Relaxed structures: ScRhAu2

Films of ScRhAu2 with (100) faces were cut to different thicknesses. Each has the bulk's composition, and bare surfaces. The in-plane lattice was held at the bulk's, and all atoms relaxed.

ScRhAu2 (I-4m2), relaxed in PBEsol:
{"group": "I-4m2", "cell": {"a": 4.043, "c": 7.996}, "sites": [["Au", "2b", 0, 0, 0.5], ["Au", "2c", 0, 0.5, 0.25], ["Rh", "2d", 0, 0.5, 0.75], ["Sc", "2a", 0, 0, 0]]}

The (100) surface of ScRhAu2 (I-4m2), 4.0 Å film, relaxed in r2SCAN:
8
Lattice="8.049 0 0 0 4.0779 0 0 0 15.0214" pbc="T T F"
Au 6.458 0 5.729
Au 0.41 2.039 6.371
Sc 3.344 2.039 6.81
Rh 5.887 2.039 7.451
Rh 1.862 0 7.571
Sc 7.368 0 8.211
Au 4.435 0 8.65
Au 2.433 2.039 9.292

The (100) surface of ScRhAu2 (I-4m2), 4.0 Å film, relaxed in PBEsol:
8
Lattice="7.9958 0 0 0 4.0428 0 0 0 15.0214" pbc="T T F"
Au 6.422 0 5.802
Au 0.382 2.021 6.406
Sc 3.341 2.021 6.75
Rh 1.849 0 7.522
Rh 5.847 2.021 7.5
Sc 7.339 0 8.271
Au 4.38 0 8.616
Au 2.424 2.021 9.219

The (100) surface of ScRhAu2 (I-4m2), 6.1 Å film, relaxed in r2SCAN:
12
Lattice="8.049 0 0 0 4.0779 0 0 0 17.0428" pbc="T T F"
Au 0.042 2.039 6.4
Sc 3.878 2.039 6.496
Rh 2.071 0 6.618
Au 6.048 0 6.554
Sc 0.027 0 8.521
Au 4.053 0 8.521
Au 2.01 2.039 8.521
Rh 6.054 2.039 8.521
Rh 2.071 0 10.425
Au 6.048 0 10.489
Sc 3.878 2.039 10.547
Au 0.042 2.039 10.643

The (100) surface of ScRhAu2 (I-4m2), 6.1 Å film, relaxed in PBEsol:
12
Lattice="7.9958 0 0 0 4.0428 0 0 0 17.0428" pbc="T T F"
Au 0.036 2.021 6.432
Sc 3.87 2.021 6.51
Rh 2.03 0 6.633
Au 6.034 0 6.596
Sc 0.061 0 8.521
Au 4.009 0 8.521
Au 2.013 2.021 8.521
Rh 5.958 2.021 8.521
Rh 2.03 0 10.41
Au 6.034 0 10.447
Sc 3.87 2.021 10.533
Au 0.036 2.021 10.611

The (100) surface of ScRhAu2 (I-4m2), 8.1 Å film, relaxed in r2SCAN:
16
Lattice="8.049 0 0 0 4.0779 0 0 0 19.0642" pbc="T T F"
Au 0.115 2.039 6.366
Au 6.053 0 6.486
Sc 3.839 2.039 6.553
Rh 2.056 0 6.692
Rh 6.01 2.039 8.331
Sc 0.039 0 8.439
Au 4.008 0 8.566
Au 2.028 2.039 8.67
Au 6.052 0 10.394
Au 8.032 2.039 10.498
Sc 4.064 2.039 10.625
Rh 1.985 0 10.733
Rh 6.081 2.039 12.372
Sc 7.863 0 12.511
Au 2.029 2.039 12.578
Au 4.14 0 12.698

The (100) surface of ScRhAu2 (I-4m2), 8.1 Å film, relaxed in PBEsol:
16
Lattice="7.9958 0 0 0 4.0428 0 0 0 19.0642" pbc="T T F"
Au 0.1 2.021 6.409
Au 6.033 0 6.538
Sc 3.813 2.021 6.554
Rh 2.024 0 6.704
Rh 5.968 2.021 8.376
Sc 0.044 0 8.47
Au 3.988 0 8.551
Au 2.017 2.021 8.66
Au 6.015 0 10.404
Au 7.986 2.021 10.514
Sc 4.042 2.021 10.594
Rh 1.97 0 10.688
Rh 6.022 2.021 12.36
Sc 7.811 0 12.51
Au 2.035 2.021 12.526
Au 4.098 0 12.655
